Tetragonal MgAs2O6 from first principles

MgAs2O6 was built from MgSb2O6 (P42/mnm) by replacing Sb by As, then rearranging the Mg and As atoms into a pattern of space group P-421m.

How was it computed?
VASP relaxed the cell in PBEsol, with PBE PAW potentials (O, Mg, As), a 520 eV cutoff, Gaussian smearing of 0.02 eV. That geometry also served for the hybrid PBE0@PBE (GPAW). A copy was also relaxed with the machine-learned potential MACE-MPA-0.

Computing times, on virtual CPUs of a shared server
Method | k-points | One run
PBEsol (VASP) | 5×5×3 | not given
r2SCAN (VASP) | 5×5×3 | not given
PBE0@PBE (GPAW) | 3×3×1 | 2 min on 4 CPUs
MACE-MPA-0 | n/a | 1.4 s on 1 CPU
One run is the wall time to compute the 18-atom cell from scratch, at fixed geometry with those k-points, plus any analysis of its bands, orbitals and charges, which differs between methods.

Where are the atoms?
The crystal is tetragonal (P-421m). Its primitive cell in extended XYZ format, in Å:
18
Lattice="4.4869 0 0 0 4.4869 0 0 0 8.8585" pbc="T T T"
O 3.155 3.155 5.805
O 1.387 1.387 5.805
O 3.115 3.115 3.1
O 0.911 3.631 1.756
O 3.631 0.911 1.756
O 3.651 0.891 7.243
O 1.407 1.407 0.318
O 0.872 3.67 4.461
O 3.67 0.872 4.461
O 3.135 3.135 0.318
O 1.427 1.427 3.1
O 0.891 3.651 7.243
Mg 0.028 0.028 0.046
Mg 2.271 2.271 7.515
As 2.271 2.271 4.546
As 0.028 0.028 3.015
As 2.271 2.271 1.523
As 0.028 0.028 6.038

What does the calculation predict?
Property | Method and value
Band gap (eV) | PBEsol gives 0.14, PBE0@PBE gives 2.49
Formation energy (eV/atom) | PBEsol gives −1.555, MACE-MPA-0 gives −1.590
Volume per atom (Å³) | PBEsol gives 9.91, MACE-MPA-0 gives 10.30
Bulk modulus (GPa) | MACE-MPA-0 gives 141

The PBEsol gap is so narrow that the bands may be crossed or inverted.

What is known of its stability?
At 0 K, MACE-MPA-0 finds no imaginary vibration in a supercell of 72 atoms. In PBEsol another ordering, of space group P42/mnm, lies 76 meV/atom lower.